Orthorhombic GdFe2SiC from first principles

The starting structure is Materials Project mp-1205624.

Method
VASP relaxed the atoms and the lattice in PBE+U, with PBE PAW potentials (C, Si, Fe_pv, Gd), a 520 eV cutoff, Gaussian smearing of 0.1 eV, U = 6 eV on Gd f and 8×8×4 k-points along the computed cell's own vectors. The spins are collinear and spin–orbit coupling is left out, so no moment has an orbital part. An atom's moment is the part within a sphere round it, so the atoms' moments needn't add up to the cell's. In a test, such moments on V to Ni lay typically 0.2 to 0.4 μB from measured ordered moments. In a test, a search of spin orders like the one below ended with antiparallel spins for three in four known antiferromagnets, and with parallel ones for seven in eight ferromagnets.

Computing times, on virtual CPUs of a shared Intel Xeon server
Method | k-points | Work | Runs | Total CPU time
PBE+U (VASP) | 8×8×4 | 1 cell of 10 atoms, relaxed | 5 | 7.2 h
A total includes any relaxation, mostly from another method's geometry, and further runs for band edges, spin states, other properties or references, whose cells and meshes can differ.

The PBE+U formation energy is against the pure elements, each relaxed by the same method, and has no fitted corrections. In a test on known compounds, such values lay typically 0.05 eV per atom from measured enthalpies, and over 0.18 in one case of ten. It doesn't show whether the crystal is stable against other compounds.

Results
Net spin moment of the 10-atom cell: PBE+U gives 12.33 μB
Formation energy: PBE+U gives −0.478 eV/atom
Volume: PBE+U gives 13.42 Å³ per atom

In PBE+U the state given has antiparallel spins that don't cancel, and no gap or one of under 0.1 eV. Its spins started with sizes of 3 μB on Fe and 7 μB on Gd. The crystal was first relaxed from a start with the spin of Gd opposed to those of the 3d metals, and two other patterns of signs were then tried at that geometry. The first state is the one given. The nearest other had antiparallel spins that cancel, and lay 1 meV per atom of Fe or Gd above it. So small a difference leaves the true order open. The relaxation kept the symmetry of the atoms and their starting spins. Any distortions of under 0.02 Å were then averaged out.

Structure
The crystal is orthorhombic, Cmcm (No. 63), with a = 3.807 Å, b = 10.443 Å, c = 6.754 Å. These and the sites are of the conventional cell, and the computed one has 10 atoms.

Element | Site | Position | Spin moment in PBE+U (μB)
C | 4a | 0, 0, 0 | 0.02
Si | 4c | 0, 0.2712, 1/4 | 0.02
Fe | 8f | 0, 0.1655, 0.5633 | −0.54
Gd | 4c | 0, 0.5520, 1/4 | 6.89